Relaxed structures: W2Ga5

Films of W2Ga5 with (100) faces were cut to different thicknesses. Each has the bulk's composition, and bare surfaces. The in-plane lattice was held at the bulk's, and all atoms relaxed.

W2Ga5 (P4/mbm), relaxed in PBEsol (GPAW):
{"group": "P4/mbm", "cell": {"a": 9.078, "c": 2.702}, "sites": [["Ga", "2d", 0, 0.5, 0], ["Ga", "8i", 0.0588, 0.799, 0], ["W", "4h", 0.1798, 0.3202, 0.5]]}

The (100) surface of W2Ga5 (P4/mbm), 4.5 Å film, relaxed in PBEsol (GPAW):
7
Lattice="9.0774 0 0 0 2.7021 0 0 0 16.6299" pbc="T T F"
Ga 1.007 0 5.994
Ga 7.879 0 7.084
W 2.406 1.351 7.705
Ga 4.539 0 8.315
W 6.672 1.351 8.925
Ga 1.198 0 9.546
Ga 8.07 0 10.636

The (100) surface of W2Ga5 (P4/mbm), 9.1 Å film, relaxed in PBEsol (GPAW):
14
Lattice="9.0774 0 0 0 2.7021 0 0 0 21.1551" pbc="T T F"
Ga 0.469 0 6.367
W 2.613 1.351 6.994
Ga 7.528 0 7.829
Ga 4.695 0 7.862
Ga 1.742 0 9.01
W 6.208 1.351 9.75
Ga 8.515 0 10.5
Ga 3.976 0 10.655
W 1.67 1.351 11.405
Ga 6.281 0 12.145
Ga 0.157 0 13.293
Ga 2.989 0 13.326
W 7.152 1.351 14.161
Ga 5.008 0 14.788

The (100) surface of W2Ga5 (P4/mbm), 13.6 Å film, relaxed in PBEsol (GPAW):
21
Lattice="9.0774 0 0 0 2.7021 0 0 0 25.6803" pbc="T T F"
Ga 0.444 0 6.45
W 2.645 1.351 6.866
Ga 7.404 0 7.779
Ga 4.659 0 7.923
Ga 1.867 0 8.922
W 6.169 1.351 9.824
Ga 8.501 0 10.253
Ga 4.008 0 10.858
W 1.641 1.351 11.237
Ga 6.29 0 12.293
Ga 0 0 12.84
Ga 2.787 0 13.388
W 7.436 1.351 14.443
Ga 5.07 0 14.823
Ga 0.577 0 15.428
W 2.908 1.351 15.856
Ga 7.21 0 16.758
Ga 4.418 0 17.758
Ga 1.674 0 17.901
W 6.432 1.351 18.815
Ga 8.633 0 19.23
